Relaxed structures: Ge3Si3N8

Biaxial strain was applied to Ge3Si3N8 in the (010) plane. Positive strain is tensile. Indices refer to the conventional cell of the ordered crystal (Cc). On the hexagonal axes of the simpler crystal in which Si and Ge aren't told apart, (010) is of the type {10-10}. The atoms and the rest of the lattice relaxed, so that the only stress is the imposed one.

Ge3Si3N8 (Cc), +1% biaxial strain in the (010) plane, relaxed in PBE:
{"group": "Cc", "cell": {"a": 8.166, "b": 13.84, "c": 5.876, "beta": 90.11}, "sites": [["Ge", "4a", 0.0298, 0.457, 0.3082], ["Ge", "4a", 0.2088, 0.0435, 0.5097], ["Ge", "4a", 0.3346, 0.4166, 0.0128], ["N", "4a", 0.0001, 0.0084, 0.0084], ["N", "4a", 0.1356, 0.4773, 0.0356], ["N", "4a", 0.151, 0.1975, 0.0291], ["N", "4a", 0.2117, 0.1782, 0.5366], ["N", "4a", 0.3203, 0.0026, 0.2591], ["N", "4a", 0.3351, 0.339, 0.2778], ["N", "4a", 0.3496, 0.3383, 0.7581], ["N", "4a", 0.4952, 0.1733, 0.8527], ["Si", "4a", 0.1713, 0.256, 0.3026], ["Si", "4a", 0.2956, 0.217, 0.8023], ["Si", "4a", 0.4612, 0.3674, 0.5109]]}

Ge3Si3N8 (Cc), +2% biaxial strain in the (010) plane, relaxed in PBE:
{"group": "Cc", "cell": {"a": 8.247, "b": 13.747, "c": 5.934, "beta": 90.11}, "sites": [["Ge", "4a", 0.0299, 0.4582, 0.305], ["Ge", "4a", 0.2087, 0.0428, 0.5112], ["Ge", "4a", 0.3349, 0.4166, 0.0138], ["N", "4a", 0.0007, 0.0082, 0.0095], ["N", "4a", 0.1355, 0.477, 0.0334], ["N", "4a", 0.1512, 0.1979, 0.0288], ["N", "4a", 0.2116, 0.1785, 0.5371], ["N", "4a", 0.3194, 0.0019, 0.2613], ["N", "4a", 0.3346, 0.3393, 0.2795], ["N", "4a", 0.3504, 0.3387, 0.7584], ["N", "4a", 0.4951, 0.1732, 0.85], ["Si", "4a", 0.1711, 0.2561, 0.3025], ["Si", "4a", 0.2957, 0.2165, 0.8018], ["Si", "4a", 0.4612, 0.3668, 0.5115]]}

Ge3Si3N8 (Cc), +3% biaxial strain in the (010) plane, relaxed in PBE:
{"group": "Cc", "cell": {"a": 8.328, "b": 13.653, "c": 5.992, "beta": 90.11}, "sites": [["Ge", "4a", 0.03, 0.4594, 0.3019], ["Ge", "4a", 0.2087, 0.0421, 0.5121], ["Ge", "4a", 0.3352, 0.4166, 0.0149], ["N", "4a", 0.0014, 0.0081, 0.0105], ["N", "4a", 0.1355, 0.4767, 0.0314], ["N", "4a", 0.1511, 0.1983, 0.0286], ["N", "4a", 0.2114, 0.1788, 0.5377], ["N", "4a", 0.3188, 0.0015, 0.2627], ["N", "4a", 0.334, 0.3397, 0.2814], ["N", "4a", 0.3512, 0.3391, 0.7589], ["N", "4a", 0.4949, 0.1729, 0.8475], ["Si", "4a", 0.1708, 0.2564, 0.3025], ["Si", "4a", 0.2958, 0.2162, 0.8014], ["Si", "4a", 0.4612, 0.3663, 0.5123]]}

Ge3Si3N8 (Cc), +3% biaxial strain in the (010) plane, other dimensions held, relaxed in PBE:
{"group": "Cc", "cell": {"a": 8.328, "b": 13.936, "c": 5.992, "beta": 90.11}, "sites": [["Ge", "4a", 0.0294, 0.4576, 0.3042], ["Ge", "4a", 0.2081, 0.0432, 0.5125], ["Ge", "4a", 0.334, 0.4169, 0.0141], ["N", "4a", 0.0001, 0.0082, 0.011], ["N", "4a", 0.1344, 0.4771, 0.0325], ["N", "4a", 0.1516, 0.1979, 0.028], ["N", "4a", 0.213, 0.1787, 0.5354], ["N", "4a", 0.3177, 0.0009, 0.7651], ["N", "4a", 0.3335, 0.3404, 0.2811], ["N", "4a", 0.3524, 0.3383, 0.76], ["N", "4a", 0.4959, 0.1733, 0.8459], ["Si", "4a", 0.1717, 0.2564, 0.3012], ["Si", "4a", 0.2968, 0.2167, 0.8003], ["Si", "4a", 0.4616, 0.3673, 0.5124]]}
